Relaxed structures: Al3P2Sb

One point defect at a time was put into Al3P2Sb: Al vacancy (site 4 of 4); Sb-on-Al antisite (site 4 of 4). The perfect cell has 48 atoms. Its lattice was held, and the atoms relaxed.

Al3P2Sb (P-4m2), relaxed in r2SCAN+rVV10:
{"group": "P-4m2", "cell": {"a": 4.031, "c": 17.037}, "sites": [["Al", "1a", 0, 0, 0], ["Al", "1c", 0.5, 0.5, 0.5], ["Al", "2e", 0, 0, 0.3072], ["Al", "2f", 0.5, 0.5, 0.1533], ["P", "2g", 0, 0.5, 0.0767], ["P", "2g", 0, 0.5, 0.7699], ["Sb", "2g", 0, 0.5, 0.4038]]}

A neutral Al vacancy (site 4 of 4) in Al3P2Sb (P-4m2), 48-atom cell, relaxed in r2SCAN:
{"group": "I-4m2", "cell": {"a": 8.079, "c": 34.162}, "sites": [["Al", "2d", 0, 0.5, 0.75], ["Al", "4e", 0, 0, 0.0763], ["Al", "4e", 0, 0, 0.2554], ["Al", "4e", 0, 0, 0.4232], ["Al", "4f", 0, 0.5, 0.0763], ["Al", "4f", 0, 0.5, 0.5769], ["Al", "8g", 0.2497, 0.2497, 0.5], ["Al", "16j", 0.2392, 0.2512, 0.3464], ["P", "8i", 0, 0.2495, 0.4616], ["P", "8i", 0, 0.2495, 0.6156], ["P", "8i", 0, 0.2497, 0.1146], ["P", "8i", 0, 0.2506, 0.9617], ["Sb", "8i", 0, 0.2434, 0.7977], ["Sb", "8i", 0, 0.2892, 0.2938]]}

A neutral Al vacancy (site 4 of 4) in Al3P2Sb (P-4m2), 48-atom cell, relaxed in PBEsol:
{"group": "I-4m2", "cell": {"a": 8.065, "c": 34.043}, "sites": [["Al", "2d", 0, 0.5, 0.75], ["Al", "4e", 0, 0, 0.0765], ["Al", "4e", 0, 0, 0.256], ["Al", "4e", 0, 0, 0.4231], ["Al", "4f", 0, 0.5, 0.0764], ["Al", "4f", 0, 0.5, 0.5774], ["Al", "8g", 0.2498, 0.2498, 0.5], ["Al", "16j", 0.237, 0.2518, 0.346], ["P", "8i", 0, 0.2487, 0.616], ["P", "8i", 0, 0.2494, 0.4616], ["P", "8i", 0, 0.25, 0.1147], ["P", "8i", 0, 0.2508, 0.9615], ["Sb", "8i", 0, 0.242, 0.7978], ["Sb", "8i", 0, 0.295, 0.2924]]}

A neutral Al vacancy (site 4 of 4) in Al3P2Sb (P-4m2), 48-atom cell, relaxed in r2SCAN+rVV10:
{"group": "I-4m2", "cell": {"a": 8.063, "c": 34.073}, "sites": [["Al", "2d", 0, 0.5, 0.75], ["Al", "4e", 0, 0, 0.0764], ["Al", "4e", 0, 0, 0.2555], ["Al", "4e", 0, 0, 0.4232], ["Al", "4f", 0, 0.5, 0.0764], ["Al", "4f", 0, 0.5, 0.5771], ["Al", "8g", 0.2498, 0.2498, 0.5], ["Al", "16j", 0.2387, 0.2514, 0.3462], ["P", "8i", 0, 0.2493, 0.6157], ["P", "8i", 0, 0.2494, 0.4616], ["P", "8i", 0, 0.2498, 0.1147], ["P", "8i", 0, 0.2507, 0.9616], ["Sb", "8i", 0, 0.2431, 0.7977], ["Sb", "8i", 0, 0.2906, 0.2934]]}

A neutral Sb-on-Al antisite (site 4 of 4) in Al3P2Sb (P-4m2), 48-atom cell, relaxed in r2SCAN:
{"group": "I-4m2", "cell": {"a": 8.079, "c": 34.162}, "sites": [["Al", "2d", 0, 0.5, 0.75], ["Al", "4e", 0, 0, 0.0752], ["Al", "4e", 0, 0, 0.2495], ["Al", "4e", 0, 0, 0.4238], ["Al", "4f", 0, 0.5, 0.0761], ["Al", "4f", 0, 0.5, 0.5741], ["Al", "8g", 0.2496, 0.2496, 0.5], ["Al", "16j", 0.2435, 0.2517, 0.8486], ["P", "8i", 0, 0.2483, 0.1141], ["P", "8i", 0, 0.2492, 0.9627], ["P", "8i", 0, 0.2497, 0.4618], ["P", "8i", 0, 0.2548, 0.6129], ["Sb", "2c", 0, 0.5, 0.25], ["Sb", "8i", 0, 0.2278, 0.3035], ["Sb", "8i", 0, 0.25, 0.7982]]}

A neutral Sb-on-Al antisite (site 4 of 4) in Al3P2Sb (P-4m2), 48-atom cell, relaxed in PBEsol:
{"group": "I-4m2", "cell": {"a": 8.065, "c": 34.043}, "sites": [["Al", "2d", 0, 0.5, 0.75], ["Al", "4e", 0, 0, 0.0754], ["Al", "4e", 0, 0, 0.2484], ["Al", "4e", 0, 0, 0.424], ["Al", "4f", 0, 0.5, 0.0759], ["Al", "4f", 0, 0.5, 0.574], ["Al", "8g", 0.2497, 0.2497, 0.5], ["Al", "16j", 0.2441, 0.2517, 0.8488], ["P", "8i", 0, 0.2489, 0.9626], ["P", "8i", 0, 0.249, 0.1141], ["P", "8i", 0, 0.2499, 0.4619], ["P", "8i", 0, 0.254, 0.6128], ["Sb", "2c", 0, 0.5, 0.25], ["Sb", "8i", 0, 0.2258, 0.3029], ["Sb", "8i", 0, 0.2514, 0.7986]]}

A neutral Sb-on-Al antisite (site 4 of 4) in Al3P2Sb (P-4m2), 48-atom cell, relaxed in r2SCAN+rVV10:
{"group": "I-4m2", "cell": {"a": 8.063, "c": 34.073}, "sites": [["Al", "2d", 0, 0.5, 0.75], ["Al", "4e", 0, 0, 0.0753], ["Al", "4e", 0, 0, 0.2492], ["Al", "4e", 0, 0, 0.4238], ["Al", "4f", 0, 0.5, 0.0761], ["Al", "4f", 0, 0.5, 0.5741], ["Al", "8g", 0.2496, 0.2496, 0.5], ["Al", "16j", 0.2435, 0.2516, 0.8486], ["P", "8i", 0, 0.2485, 0.1141], ["P", "8i", 0, 0.2492, 0.9626], ["P", "8i", 0, 0.2497, 0.4618], ["P", "8i", 0, 0.2546, 0.613], ["Sb", "2c", 0, 0.5, 0.25], ["Sb", "8i", 0, 0.2275, 0.3033], ["Sb", "8i", 0, 0.2503, 0.7982]]}
